Relaxed structures: HfSiC2

One point defect at a time was put into HfSiC2: C vacancy (next to 3 Hf and 1 Si); Si vacancy; Hf vacancy. The perfect cell has 28 atoms. Its lattice was held, and the atoms relaxed.

HfSiC2 (R3m), relaxed in PBE (GPAW):
{"group": "R3m", "cell": {"a": 3.316, "c": 16.825}, "sites": [["C", "3a", 0, 0, 0.5084], ["C", "3a", 0, 0, 0.9893], ["Hf", "3a", 0, 0, 0.3759], ["Si", "3a", 0, 0, 0.8763]]}

A neutral C vacancy (next to 3 Hf and 1 Si) in HfSiC2 (R3m), 28-atom cell, relaxed in PBE (GPAW):
{"group": "R3", "cell": {"a": 8.774, "c": 16.825}, "sites": [["C", "3a", 0, 0, 0.4893], ["C", "9b", 0.0472, 0.2441, 0.1583], ["C", "9b", 0.0501, 0.2413, 0.676], ["C", "9b", 0.1405, 0.7139, 0.4922], ["C", "9b", 0.1419, 0.7251, 0.0098], ["Hf", "3a", 0, 0, 0.6224], ["Hf", "9b", 0.054, 0.237, 0.2904], ["Hf", "9b", 0.1553, 0.7147, 0.6242], ["Si", "3a", 0, 0, 0.1366], ["Si", "9b", 0.0469, 0.2379, 0.7898], ["Si", "9b", 0.1442, 0.716, 0.123]]}

A neutral Si vacancy in HfSiC2 (R3m), 28-atom cell, spin-polarized, relaxed in PBE (GPAW):
{"group": "R3", "cell": {"a": 8.774, "c": 16.825}, "sites": [["C", "3a", 0, 0, 0.0012], ["C", "3a", 0, 0, 0.4884], ["C", "9b", 0.0286, 0.4242, 0.8318], ["C", "9b", 0.0402, 0.2321, 0.6789], ["C", "9b", 0.1342, 0.7021, 0.4917], ["C", "9b", 0.14, 0.7128, 0.0096], ["Hf", "3a", 0, 0, 0.6212], ["Hf", "9b", 0.047, 0.2392, 0.2912], ["Hf", "9b", 0.1459, 0.7192, 0.6247], ["Si", "9b", 0.0332, 0.2248, 0.7901], ["Si", "9b", 0.142, 0.7086, 0.1206]]}

A neutral Hf vacancy in HfSiC2 (R3m), 28-atom cell, spin-polarized, relaxed in PBE (GPAW):
{"group": "R3", "cell": {"a": 8.774, "c": 16.825}, "sites": [["C", "3a", 0, 0, 0.4377], ["C", "3a", 0, 0, 0.9072], ["C", "9b", 0.0419, 0.2239, 0.11], ["C", "9b", 0.0469, 0.2381, 0.5857], ["C", "9b", 0.1391, 0.7141, 0.9226], ["C", "9b", 0.1487, 0.7239, 0.4371], ["Hf", "9b", 0.0587, 0.2476, 0.7188], ["Hf", "9b", 0.1432, 0.7222, 0.0544], ["Si", "3a", 0, 0, 0.551], ["Si", "9b", 0.0462, 0.2331, 0.2209], ["Si", "9b", 0.1427, 0.7167, 0.5508]]}
